Relaxed structures: Ta5Si3

In Ta5Si3, one Si atom in 12 (10-fold site) was replaced by Mn, Cu or Pt. All runs used one cell of 32 atoms, in which the atoms and the lattice relaxed.

Mn substituting for Si (10-fold site) in Ta5Si3 (Fmmm), 1 in 12, spin-polarized, relaxed in r2SCAN:
{"group": "C222", "cell": {"a": 9.257, "b": 11.868, "c": 9.258}, "sites": [["Mn", "2a", 0, 0, 0], ["Si", "2b", 0, 0.5, 0], ["Si", "2c", 0, 0.5, 0.5], ["Si", "2d", 0, 0, 0.5], ["Si", "4k", 0.25, 0.25, 0.1208], ["Si", "4k", 0.25, 0.25, 0.3795], ["Si", "8l", 0.1207, 0.2496, 0.7501], ["Ta", "4g", 0, 0.2497, 0], ["Ta", "4h", 0, 0.2502, 0.5], ["Ta", "8l", 0.0845, 0.3998, 0.2504], ["Ta", "8l", 0.0847, 0.1005, 0.2521], ["Ta", "8l", 0.2479, 0.3995, 0.9154], ["Ta", "8l", 0.2497, 0.3998, 0.5846]]}

Mn substituting for Si (10-fold site) in Ta5Si3 (Fmmm), 1 in 12, spin-polarized, relaxed in PBEsol:
{"group": "C222", "cell": {"a": 9.207, "b": 11.817, "c": 9.209}, "sites": [["Mn", "2a", 0, 0, 0], ["Si", "2b", 0, 0.5, 0], ["Si", "2c", 0, 0.5, 0.5], ["Si", "2d", 0, 0, 0.5], ["Si", "4k", 0.25, 0.25, 0.12], ["Si", "4k", 0.25, 0.25, 0.3798], ["Si", "8l", 0.1201, 0.2506, 0.7502], ["Ta", "4g", 0, 0.2499, 0], ["Ta", "4h", 0, 0.2507, 0.5], ["Ta", "8l", 0.0841, 0.0998, 0.2488], ["Ta", "8l", 0.0856, 0.4005, 0.2498], ["Ta", "8l", 0.2484, 0.0997, 0.9159], ["Ta", "8l", 0.2495, 0.0996, 0.5854]]}

Cu substituting for Si (10-fold site) in Ta5Si3 (Fmmm), 1 in 12, relaxed in r2SCAN:
{"group": "C222", "cell": {"a": 9.235, "b": 11.856, "c": 9.235}, "sites": [["Cu", "2a", 0, 0, 0], ["Si", "2b", 0, 0.5, 0], ["Si", "2c", 0, 0.5, 0.5], ["Si", "2d", 0, 0, 0.5], ["Si", "4k", 0.25, 0.25, 0.1195], ["Si", "4k", 0.25, 0.25, 0.3786], ["Si", "8l", 0.1204, 0.2494, 0.7507], ["Ta", "4g", 0, 0.248, 0], ["Ta", "4h", 0, 0.2499, 0.5], ["Ta", "8l", 0.0845, 0.4, 0.2497], ["Ta", "8l", 0.0854, 0.0996, 0.2512], ["Ta", "8l", 0.2482, 0.4006, 0.9146], ["Ta", "8l", 0.2498, 0.3998, 0.5848]]}

Cu substituting for Si (10-fold site) in Ta5Si3 (Fmmm), 1 in 12, relaxed in PBEsol:
{"group": "C222", "cell": {"a": 9.202, "b": 11.806, "c": 9.201}, "sites": [["Cu", "2a", 0, 0, 0], ["Si", "2b", 0, 0.5, 0], ["Si", "2c", 0, 0.5, 0.5], ["Si", "2d", 0, 0, 0.5], ["Si", "4k", 0.25, 0.25, 0.1188], ["Si", "4k", 0.25, 0.25, 0.3792], ["Si", "8l", 0.1198, 0.2493, 0.7507], ["Ta", "4g", 0, 0.2472, 0], ["Ta", "4h", 0, 0.25, 0.5], ["Ta", "8l", 0.0849, 0.4003, 0.2496], ["Ta", "8l", 0.0859, 0.0991, 0.2511], ["Ta", "8l", 0.2483, 0.4011, 0.9142], ["Ta", "8l", 0.2499, 0.4002, 0.5852]]}

Pt substituting for Si (10-fold site) in Ta5Si3 (Fmmm), 1 in 12, relaxed in r2SCAN:
{"group": "C222", "cell": {"a": 9.267, "b": 11.852, "c": 9.271}, "sites": [["Pt", "2a", 0, 0, 0], ["Si", "2b", 0, 0.5, 0], ["Si", "2c", 0, 0.5, 0.5], ["Si", "2d", 0, 0, 0.5], ["Si", "4k", 0.25, 0.25, 0.1202], ["Si", "4k", 0.25, 0.25, 0.3799], ["Si", "8l", 0.1201, 0.2492, 0.7501], ["Ta", "4g", 0, 0.2477, 0], ["Ta", "4h", 0, 0.2513, 0.5], ["Ta", "8l", 0.0853, 0.4002, 0.2496], ["Ta", "8l", 0.086, 0.1006, 0.2548], ["Ta", "8l", 0.245, 0.3995, 0.9141], ["Ta", "8l", 0.2496, 0.4, 0.5852]]}

Pt substituting for Si (10-fold site) in Ta5Si3 (Fmmm), 1 in 12, relaxed in PBEsol:
{"group": "C222", "cell": {"a": 9.234, "b": 11.801, "c": 9.237}, "sites": [["Pt", "2a", 0, 0, 0], ["Si", "2b", 0, 0.5, 0], ["Si", "2c", 0, 0.5, 0.5], ["Si", "2d", 0, 0, 0.5], ["Si", "4k", 0.25, 0.25, 0.1194], ["Si", "4k", 0.25, 0.25, 0.3805], ["Si", "8l", 0.1194, 0.2492, 0.7501], ["Ta", "4g", 0, 0.2471, 0], ["Ta", "4h", 0, 0.2515, 0.5], ["Ta", "8l", 0.0856, 0.4005, 0.2495], ["Ta", "8l", 0.0866, 0.1, 0.2546], ["Ta", "8l", 0.2452, 0.4001, 0.9135], ["Ta", "8l", 0.2497, 0.4004, 0.5856]]}
